Relaxed structures: NbMoSe4

Biaxial strain was applied to a sheet of NbMoSe4 in its plane. Positive strain is tensile. Only the atoms relaxed in the strained cells.

A sheet of NbMoSe4, -1.6% biaxial strain in its plane, relaxed in PBEsol (VASP):
6
Lattice="3.2996 0 0 0 5.7123 0 0 0 16.3882" pbc="T T F"
Se 0 1.915 6.476
Se 1.65 4.73 6.535
Nb 1.65 0.986 8.194
Mo 0 3.762 8.194
Se 0 1.915 9.912
Se 1.65 4.73 9.853

A sheet of NbMoSe4, -1.6% biaxial strain in its plane, relaxed in PBE (CP2K):
6
Lattice="3.356 0 0 0 5.8171 0 0 0 16.3882" pbc="T T F"
Se 0 1.954 6.475
Se 1.678 4.813 6.518
Nb 1.678 0.988 8.194
Mo 0 3.849 8.194
Se 0 1.954 9.913
Se 1.678 4.813 9.87

A sheet of NbMoSe4, -0.8% biaxial strain in its plane, relaxed in PBEsol (VASP):
6
Lattice="3.3264 0 0 0 5.7588 0 0 0 16.3882" pbc="T T F"
Se 0 1.933 6.495
Se 1.663 4.767 6.543
Nb 1.663 0.985 8.194
Mo 0 3.802 8.194
Se 1.663 4.767 9.846
Se 0 1.933 9.893

A sheet of NbMoSe4, -0.8% biaxial strain in its plane, relaxed in PBE (CP2K):
6
Lattice="3.3833 0 0 0 5.8644 0 0 0 16.3882" pbc="T T F"
Se 0 1.971 6.489
Se 1.692 4.851 6.528
Nb 1.692 0.993 8.194
Mo 0 3.883 8.194
Se 0 1.971 9.899
Se 1.692 4.851 9.86

A sheet of NbMoSe4, +0.8% biaxial strain in its plane, relaxed in PBEsol (VASP):
6
Lattice="3.38 0 0 0 5.8517 0 0 0 16.3882" pbc="T T F"
Se 0 1.965 6.521
Se 1.69 4.841 6.561
Nb 1.69 0.997 8.194
Mo 0 3.87 8.194
Se 1.69 4.841 9.827
Se 0 1.965 9.867

A sheet of NbMoSe4, +0.8% biaxial strain in its plane, relaxed in PBE (CP2K):
6
Lattice="3.4378 0 0 0 5.959 0 0 0 16.3882" pbc="T T F"
Se 0 2.004 6.512
Se 1.719 4.927 6.549
Nb 1.719 1.009 8.194
Mo 0 3.946 8.194
Se 1.719 4.927 9.839
Se 0 2.004 9.877

A sheet of NbMoSe4, +1.6% biaxial strain in its plane, relaxed in PBEsol (VASP):
6
Lattice="3.4069 0 0 0 5.8981 0 0 0 16.3882" pbc="T T F"
Se 0 1.982 6.533
Se 1.703 4.878 6.571
Nb 1.703 1.003 8.194
Mo 0 3.902 8.194
Se 1.703 4.878 9.817
Se 0 1.982 9.855

A sheet of NbMoSe4, +1.6% biaxial strain in its plane, relaxed in PBE (Quantum ESPRESSO):
6
Lattice="3.4598 0 0 0 5.9915 0 0 0 16.3882" pbc="T T F"
Se 0 2.014 6.529
Se 1.73 4.955 6.567
Nb 1.73 1.019 8.194
Mo 0 3.964 8.194
Se 1.73 4.955 9.821
Se 0 2.014 9.859
